Computed properties of W5VN6 (P3m1)

W5VN6 was built from W5AlN6 (P3m1; itself made from WN by substitution) by replacing Al by V.

Method
r2SCAN: meta-GGA DFT (our DFT code), gave the structure
HSE06: hybrid DFT (our DFT code), relaxed for itself
PBEsol: plane-wave DFT (our DFT code), relaxed for itself
HISS+SOC: hybrid DFT (our DFT code), relaxed for itself

Computing times, on virtual CPUs of a shared AMD EPYC server
Method | k-points | One run
r2SCAN (our DFT code) | 13×13×2 | 63 s on 1 CPU
PBEsol (our DFT code) | 13×13×2 | 34 s on 1 CPU
TASK (VASP) | 13×13×2 | not given
SCAN (VASP) | 13×13×2 | not given
HSE06 (our DFT code) | 12×12×2 | 78 s on 6 CPUs
HISS+SOC (our DFT code) | 12×12×2 | 4.2 min on 16 CPUs
One run is the wall time to compute the 12-atom cell from scratch, at fixed geometry with those k-points, plus any analysis of its bands, orbitals and charges, which differs between methods.

r2SCAN: This metal's shear constants change too much with the k-mesh or smearing to give. HSE06 tends to make a metal's bands too wide and its moments too large, so a GGA is often nearer to measurement. HISS+SOC tends to make a metal's bands too wide and its moments too large, so a GGA is often nearer to measurement. HISS is a doubly range-separated hybrid on PBE, with exact exchange only at middle range. The density of states is a broadened average over interpolated bands, and can be 20% or more from the value at the Fermi level itself.

Structure
The crystal is trigonal (P3m1). Its primitive cell in extended XYZ format, in Å:
12
Lattice="2.9206 0 0 -1.4603 2.5293 0 0 0 18.6846" pbc="T T T"
N 0 1.686 0.416
N 1.46 0.843 3.079
N 0 1.686 6.29
N 1.46 0.843 9.484
N 0 1.686 12.682
N 1.46 0.843 15.873
V 0 1.686 2.261
W 1.46 0.843 5.07
W 0 1.686 8.28
W 1.46 0.843 11.471
W 0 1.686 14.67
W 1.46 0.843 17.862

Properties
Formation energy (eV/atom): r2SCAN gives −0.278, HSE06 gives −0.104, PBEsol gives −0.340
Volume per atom (Å³): r2SCAN gives 11.50, HSE06 gives 11.35, PBEsol gives 11.36, HISS+SOC gives 11.25
Density of states within 0.4 eV of E_F (states/eV per atom): r2SCAN gives 0.67, HSE06 gives 0.55, PBEsol gives 0.69, HISS+SOC gives 0.50
Highest phonon at Γ (cm⁻¹): PBEsol gives 747

It has no band gap in r2SCAN, and the states at the Fermi level are mainly W d and V d. It has none in HSE06 or HISS+SOC either. The machine-learned potential MACE-MPA-0 disagrees on the highest TO phonon at Γ, giving 540 cm⁻¹.

Stability
At 0 K, PBEsol finds it unstable against strain.